Relaxed structures: W2NiB2

Films of W2NiB2 with (010) faces were cut to different thicknesses. Each has the bulk's composition, and bare surfaces. The in-plane lattice was held at the bulk's, and all atoms relaxed.

W2NiB2 (Immm), relaxed in r2SCAN:
{"group": "Immm", "cell": {"a": 3.189, "b": 4.543, "c": 7.062}, "sites": [["B", "4g", 0, 0.2961, 0], ["Ni", "2b", 0, 0.5, 0.5], ["W", "4i", 0, 0, 0.2994]]}

The (010) surface of W2NiB2 (Immm), 4.5 Å film, relaxed in r2SCAN:
10
Lattice="3.1892 0 0 0 7.0616 0 0 0 17.1168" pbc="T T F"
B 0 0 6.786
Ni 0 3.531 7.373
W 1.595 1.374 7.476
W 1.595 5.688 7.476
B 1.595 3.531 8.548
B 0 0 8.569
W 0 2.157 9.641
W 0 4.905 9.641
Ni 1.595 0 9.744
B 1.595 3.531 10.331

The (010) surface of W2NiB2 (Immm), 4.5 Å film, relaxed in PBEsol:
10
Lattice="3.182 0 0 0 7.0428 0 0 0 17.1168" pbc="T T F"
B 0 0 6.785
Ni 0 3.521 7.376
W 1.591 1.374 7.479
W 1.591 5.669 7.479
B 0 0 8.56
B 1.591 3.521 8.557
W 0 2.147 9.637
W 0 4.895 9.637
Ni 1.591 0 9.741
B 1.591 3.521 10.331

The (010) surface of W2NiB2 (Immm), 6.8 Å film, relaxed in r2SCAN:
15
Lattice="3.1892 0 0 0 7.0616 0 0 0 19.3827" pbc="T T F"
B 0 0 6.701
W 1.595 1.384 7.446
Ni 0 3.531 7.432
W 1.595 5.678 7.446
B 0 0 8.438
B 1.595 3.531 8.68
Ni 1.595 0 9.691
W 0 2.125 9.691
W 0 4.936 9.691
B 1.595 3.531 10.702
B 0 0 10.945
W 1.595 1.384 11.937
W 1.595 5.678 11.937
Ni 0 3.531 11.95
B 0 0 12.682

The (010) surface of W2NiB2 (Immm), 6.8 Å film, relaxed in PBEsol:
15
Lattice="3.182 0 0 0 7.0428 0 0 0 19.3827" pbc="T T F"
B 0 0 6.708
Ni 0 3.521 7.436
W 1.591 1.384 7.452
W 1.591 5.659 7.452
B 0 0 8.438
B 1.591 3.521 8.687
Ni 1.591 0 9.691
W 0 2.121 9.691
W 0 4.922 9.691
B 1.591 3.521 10.696
B 0 0 10.944
W 1.591 1.384 11.93
Ni 0 3.521 11.947
W 1.591 5.659 11.93
B 0 0 12.675

The (010) surface of W2NiB2 (Immm), 9.1 Å film, relaxed in r2SCAN:
20
Lattice="3.1892 0 0 0 7.0616 0 0 0 21.6486" pbc="T T F"
B 0 0 6.703
W 1.595 1.375 7.443
Ni 0 3.531 7.417
W 1.595 5.687 7.443
B 0 0 8.445
B 1.595 3.531 8.657
Ni 1.595 0 9.727
W 0 2.12 9.672
W 0 4.941 9.672
B 1.595 3.531 10.578
B 0 0 11.07
Ni 0 3.531 11.921
W 1.595 1.41 11.977
W 1.595 5.651 11.977
B 0 0 12.992
B 1.595 3.531 13.204
Ni 1.595 0 14.231
W 0 2.156 14.205
W 0 4.906 14.205
B 1.595 3.531 14.946

The (010) surface of W2NiB2 (Immm), 9.1 Å film, relaxed in PBEsol:
20
Lattice="3.182 0 0 0 7.0428 0 0 0 21.6486" pbc="T T F"
B 0 0 6.712
Ni 0 3.521 7.422
W 1.591 1.375 7.453
W 1.591 5.668 7.453
B 0 0 8.448
B 1.591 3.521 8.667
Ni 1.591 0 9.727
W 0 2.116 9.675
W 0 4.927 9.675
B 1.591 3.521 10.582
B 0 0 11.066
Ni 0 3.521 11.921
W 1.591 1.405 11.974
W 1.591 5.638 11.974
B 0 0 12.981
B 1.591 3.521 13.2
Ni 1.591 0 14.226
W 0 2.146 14.196
W 0 4.897 14.196
B 1.591 3.521 14.936
